Relaxed structures: Cd5HgTe6

One point defect at a time was put into Cd5HgTe6: Te-on-Cd antisite (site 2 of 5); Te-on-Cd antisite (site 5 of 5); Te vacancy (site 1 of 6). The perfect cell has 36 atoms. Its lattice was held, and the atoms relaxed.

Cd5HgTe6 (P3m1), relaxed in LDA (VASP):
{"group": "P3m1", "cell": {"a": 4.548, "c": 22.245}, "sites": [["Cd", "1a", 0, 0, 0.0005], ["Cd", "1a", 0, 0, 0.4998], ["Cd", "1b", "1/3", "2/3", 0.1669], ["Cd", "1b", "1/3", "2/3", 0.6665], ["Cd", "1c", "2/3", "1/3", 0.3334], ["Hg", "1c", "2/3", "1/3", 0.8332], ["Te", "1a", 0, 0, 0.3748], ["Te", "1a", 0, 0, 0.8756], ["Te", "1b", "1/3", "2/3", 0.0419], ["Te", "1b", "1/3", "2/3", 0.5413], ["Te", "1c", "2/3", "1/3", 0.2083], ["Te", "1c", "2/3", "1/3", 0.7077]]}

A neutral Te-on-Cd antisite (site 2 of 5) in Cd5HgTe6 (P3m1), 36-atom cell, relaxed in LDA (VASP):
36
Lattice="0 7.8771 0 -6.8218 -3.9386 0 0 0 22.2448" pbc="T T T"
Te -4.814 0.091 2.739
Te -0.197 0.204 2.736
Te -2.484 4.068 2.673
Hg -2.492 -1.155 3.531
Hg -4.786 2.758 3.55
Hg -0.35 2.838 3.864
Te -4.424 2.365 6.335
Te -1.979 6.596 6.32
Te -6.51 -1.487 6.461
Cd -6.755 1.09 7.339
Cd -2.04 1.364 7.337
Te -3.662 4.748 7.791
Te -2.273 1.316 10.132
Te -0.01 5.237 10.134
Te -4.528 5.229 10.569
Cd -4.552 0.089 11.131
Cd -0.089 7.822 11.134
Cd -2.178 3.874 11.215
Te -4.529 -0.005 13.911
Te -6.817 3.909 13.914
Te -2.224 3.899 13.983
Cd -4.536 2.613 14.835
Cd -2.267 6.545 14.835
Cd -6.771 -1.352 14.858
Te -2.305 -1.305 17.607
Te -4.575 2.641 17.608
Te -0.017 2.631 17.625
Cd -4.57 -2.617 18.537
Cd -2.304 1.321 18.511
Cd -0.027 5.267 18.511
Te -4.622 -2.579 21.304
Te -2.35 1.341 21.284
Te -0.063 5.305 21.285
Cd -2.334 3.974 22.149
Cd -4.625 0.048 22.219
Cd -0.075 0.047 22.217

A neutral Te-on-Cd antisite (site 5 of 5) in Cd5HgTe6 (P3m1), 36-atom cell, relaxed in LDA (VASP):
36
Lattice="0 7.8771 0 -6.8218 -3.9386 0 0 0 22.2448" pbc="T T T"
Cd -0.105 -0.038 -0.001
Cd -4.571 0.103 -0.002
Cd -2.193 3.887 0.119
Te -4.537 -0.002 2.776
Te -6.82 3.923 2.777
Te -2.234 3.91 2.875
Hg -4.548 2.61 3.728
Hg -2.266 6.563 3.728
Hg -6.772 -1.347 3.76
Te -2.318 -1.289 6.511
Te -4.593 2.648 6.511
Te -0.029 2.64 6.535
Cd -4.58 -2.61 7.433
Cd -2.32 1.336 7.415
Cd -0.046 5.277 7.415
Te -4.632 -2.578 10.202
Te -2.361 1.356 10.19
Te -0.082 5.305 10.19
Cd -4.637 0.05 11.11
Cd -0.088 0.051 11.111
Cd -2.355 3.984 11.085
Te -4.741 0.085 13.88
Te -0.169 0.125 13.88
Te -2.429 4.027 13.855
Cd -2.456 -1.221 14.721
Cd -4.719 2.737 14.724
Cd -0.21 2.747 14.893
Te -4.525 2.37 17.492
Te -2.041 6.668 17.489
Te -6.59 -1.449 17.57
Cd -2.111 1.453 18.472
Cd -0.044 5.035 18.473
Te -3.709 4.766 18.907
Te -2.293 1.339 21.263
Te -0.036 5.248 21.264
Te -4.537 5.24 21.688

A neutral Te vacancy (site 1 of 6) in Cd5HgTe6 (P3m1), 36-atom cell, relaxed in LDA (VASP):
35
Lattice="0 7.8771 0 -6.8218 -3.9386 0 0 0 22.2448" pbc="T T T"
Cd -0.134 7.677 0.044
Cd -4.717 -0.124 0.179
Cd -2.405 3.776 0.156
Hg -0.416 6.938 2.827
Te -4.458 -0.247 2.922
Te -2.561 4.321 2.859
Hg -4.264 2.335 3.809
Hg -0.201 3.427 3.897
Te -2.176 -1.205 6.06
Te -4.579 2.705 6.542
Te -0.017 2.7 6.561
Cd -4.37 -2.443 7.219
Cd -2.302 1.239 7.349
Cd -0.138 5.387 7.414
Te -4.562 -2.587 10.065
Te -2.305 1.332 10.158
Te -0.032 5.285 10.201
Cd -4.571 0.001 11.098
Cd -0.006 0.05 11.086
Cd -2.329 3.969 11.089
Te -4.615 -0.034 13.906
Te -0.057 -0.031 13.899
Te -2.343 3.909 13.899
Cd -0.072 2.588 14.847
Cd -2.34 -1.345 14.852
Cd -4.61 2.59 14.856
Te -4.623 2.54 17.666
Te -0.101 2.539 17.655
Te -2.387 6.478 17.667
Cd -2.357 1.217 18.64
Cd -4.667 5.158 18.633
Cd -0.093 5.174 18.565
Te -4.697 5.11 21.443
Te -0.14 5.07 21.369
Te -2.409 1.157 21.456
